Crystal record: PdAuAg2Bi6 (P2)

PdAuAg2Bi6 was built from PdAuAg2Sn6 (P2; itself made from AuSn4 by substitution) by replacing Sn by Bi.

The geometry is from r2SCAN (VASP, 450 eV cutoff) under symmetry constraints. Values from PBEsol (GPAW) and the machine-learned potential MACE-MPA-0 follow a separate relaxation.

Computing times, on virtual CPUs of a shared Intel Xeon server
Method | k-points | One run
r2SCAN (VASP) | 6×5×6 | not given
PBEsol (GPAW) | 6×5×6 | 2.9 min on 8 CPUs
SCAN (GPAW) | 6×5×6 | 9 min on 8 CPUs
SCAN+rVV10 (VASP) | 6×5×6 | not given
MACE-MPA-0 | n/a | under 1 s on 1 CPU
One run is the wall time to compute the 10-atom cell from scratch, at fixed geometry with those k-points, plus any analysis of its bands, orbitals and charges, which differs between methods.

A machine-learned potential finds that this structure, once disturbed, distorts and gains at least 24 meV per atom. Optical values are for the mean permittivity over polarisations, from direct transitions, broadened by 0.1 eV or more, and lack excitons, local fields and phonons. They have a k-mesh of their own (8×8×8), which can leave them a few per cent off. Free electrons have Gaussian fillings of 0.2 eV here, and an assumed damping of 0.1 eV. In tests on known metals, the reflectance of orange or red light was typically 5 points off, but up to 30 in coloured ones such as copper and gold. In tests on known crystals, the index and extinction at 193 nm were typically 0.1 off, and at times 0.6. The density of states is a broadened average over interpolated bands, and can be 20% or more from the value at the Fermi level itself.

data_PdAuAg2Bi6
_symmetry_space_group_name_H-M 'P2'
_symmetry_Int_Tables_number 3
_cell_length_a 6.438
_cell_length_b 6.737
_cell_length_c 6.812
_cell_angle_alpha 90
_cell_angle_beta 115.74
_cell_angle_gamma 90
loop_
_atom_site_label
_atom_site_fract_x
_atom_site_fract_y
_atom_site_fract_z
Pd1 0.5 0.5049 0
Ag1 0.314 0.3266 0.2797
Bi1 0.2164 0.1923 0.7414
Bi2 0.4493 0.8258 0.2539
Bi3 0.0366 0.6431 0.7415
Au1 0 0.0195 0

Property | r2SCAN | PBEsol | MACE-MPA-0
Formation energy (eV/atom) | 0.083 | 0.033 | −0.014
Volume per atom (Å³) | 26.61 | 25.56 | 27.12
Reflectance at 589 nm (%) | 68.5 | 70.2 | n/a
Refractive index at 589 nm | 2.33 | 2.40 | n/a
Extinction coefficient at 193 nm | 1.92 | 1.99 | n/a
Density of states at E_F (states/eV per atom) | 0.40 | 0.42 | n/a

It has no band gap in r2SCAN.

At 0 K, MACE-MPA-0 finds almost no stiffness against one strain. In r2SCAN it is unstable against its elements.